Crystal record: C12H24P2Te2 (P-1)

C12H24P2Te2 was modelled from C12H24N2S2 (P-1) by replacing S by Te, then replacing N by P.

r2SCAN+D3(BJ): meta-GGA DFT (our DFT code), gave the structure
PET-OMAD-S+D3(BJ): machine-learned potential, relaxed for itself

Computing times, on virtual CPUs of a shared AMD EPYC server
Method | k-points | One run
r2SCAN+D3(BJ) (our DFT code) | 8×6×3 | 2.9 min on 2 CPUs
r2SCAN+D3(BJ) (VASP) | 8×6×3 | not given
MS-PBEl (VASP) | 8×6×3 | not given
PET-OMAD-S+D3(BJ) | n/a | under 1 s on 1 CPU
One run is the wall time to compute the 40-atom cell from scratch, at fixed geometry with those k-points, plus any analysis of its bands, orbitals and charges, which differs between methods.

An atom moved by 1.0 Å as the cell relaxed, so its bonds may not be those that it was built with. The cell's proportions changed by 40% as it relaxed. The formation energy's elemental references include diamond-cubic C and orthorhombic P.

Triclinic, P-1 (No. 2), with a = 5.555 Å, b = 5.578 Å, c = 13.239 Å, α = 100.4°, β = 90.7°, γ = 97.4°
H 2i (0.671, 0.098, 0.0203), 2i (0.141, 0.108, 0.1994), 2i (0.103, 0.130, 0.8356), 2i (0.601, 0.137, 0.2381), 2i (0.821, 0.399, 0.2584), 2i (0.035, 0.250, 0.3893), 2i (0.015, 0.198, 0.6748), 2i (0.333, 0.215, 0.6609), 2i (0.135, 0.143, 0.5516), 2i (0.330, 0.535, 0.5621), 2i (0.717, 0.257, 0.5200), 2i (0.489, 0.177, 0.4217)
C 2i (0.045, 0.445, 0.0385), 2i (0.948, 0.070, 0.1776), 2i (0.793, 0.201, 0.2584), 2i (0.851, 0.158, 0.3665), 2i (0.157, 0.115, 0.6304), 2i (0.673, 0.272, 0.4410)
P 2i (0.917, 0.149, 0.0524)
Te 2i (0.365, 0.565, 0.1293)

Method | Formation energy (eV/atom) | Volume per atom (Å³)
r2SCAN+D3(BJ) | −0.089 | 10.00
PET-OMAD-S+D3(BJ) | −0.058 | 9.38

It has no band gap in r2SCAN+D3(BJ).

At 0 K, PET-OMAD-S+D3(BJ) finds a vibration that is very soft or unstable.